Crystal record: NaBS2 (Pmc21)

This crystal was derived from AgBS2 (Pmc21; itself made from GeSe by substitution) by replacing Ag by Na.

The geometry is from rev-vdW-DF2 (VASP, 520 eV cutoff) under symmetry constraints.

Computing times, on virtual CPUs of a shared server
Method | k-points | One run
rev-vdW-DF2 (VASP) | 11×9×3 | 3.6 min on 2 CPUs
One run is the wall time to compute the 8-atom cell from scratch, at fixed geometry with those k-points, plus any analysis of its bands, orbitals and charges, which differs between methods.

The relaxed crystal lies within 0.1 Å of the higher symmetry Amm2. In a test of crystals so near a higher symmetry, about one in twenty had stopped over 1 meV per atom short of its minimum. The formation energy's elemental references include the S8 molecule.

Method | Band gap (eV) | Formation energy (eV/atom) | Volume per atom (Å³) | Harmonic-mean electron mass (m_e)
rev-vdW-DF2 | 0.37 | −0.715 | 21.31 | 0.919

In rev-vdW-DF2 the gap is indirect; the valence edge is mainly S p; the conduction edge is mainly B p and S p. Local-orbital optB88-vdW in the program CP2K has no result, as it failed a test of convergence.

The crystal is orthorhombic (Pmc21). Its primitive cell in JSON:
{"lattice_angstrom": [[3.2034, 0.0, 0.0], [0.0, 4.3023, 0.0], [0.0, 0.0, 12.3723]], "species": ["B", "B", "S", "S", "S", "S", "Na", "Na"], "fractional": [[0.5, 0.751, 0.8111], [0.5, 0.249, 0.3111], [0.0, 0.7505, 0.8956], [0.5, 0.2483, 0.169], [0.5, 0.7517, 0.669], [0.0, 0.2495, 0.3956], [0.0, 0.7483, 0.1244], [0.0, 0.2517, 0.6244]]}

Na has 5 S at 2.74 to 2.83 Å; B has 3 S at 1.76 to 1.91 Å.